Relaxed structures: Ba2SeS

Biaxial strain was applied to Ba2SeS in the (001) plane. Positive strain is tensile. The atoms and the rest of the lattice relaxed, so that the only stress is the imposed one.

Ba2SeS (P4/mmm), +1.2% biaxial strain in the (001) plane, relaxed in PBEsol (GPAW):
{"group": "P4/mmm", "cell": {"a": 4.623, "c": 6.439}, "sites": [["Ba", "1a", 0, 0, 0], ["Ba", "1d", 0.5, 0.5, 0.5], ["S", "1b", 0, 0, 0.5], ["Se", "1c", 0.5, 0.5, 0]]}

Ba2SeS (P4/mmm), +2.4% biaxial strain in the (001) plane, relaxed in PBEsol (GPAW):
{"group": "P4/mmm", "cell": {"a": 4.678, "c": 6.417}, "sites": [["Ba", "1a", 0, 0, 0], ["Ba", "1d", 0.5, 0.5, 0.5], ["S", "1b", 0, 0, 0.5], ["Se", "1c", 0.5, 0.5, 0]]}

Ba2SeS (P4/mmm), +3.6% biaxial strain in the (001) plane, relaxed in PBEsol (GPAW):
{"group": "P4/mmm", "cell": {"a": 4.733, "c": 6.396}, "sites": [["Ba", "1a", 0, 0, 0], ["Ba", "1d", 0.5, 0.5, 0.5], ["S", "1b", 0, 0, 0.5], ["Se", "1c", 0.5, 0.5, 0]]}

Ba2SeS (P4/mmm), +3.6% biaxial strain in the (001) plane, other dimensions held, relaxed in PBEsol (GPAW):
{"group": "P4/mmm", "cell": {"a": 4.733, "c": 6.462}, "sites": [["Ba", "1a", 0, 0, 0], ["Ba", "1d", 0.5, 0.5, 0.5], ["S", "1b", 0, 0, 0.5], ["Se", "1c", 0.5, 0.5, 0]]}
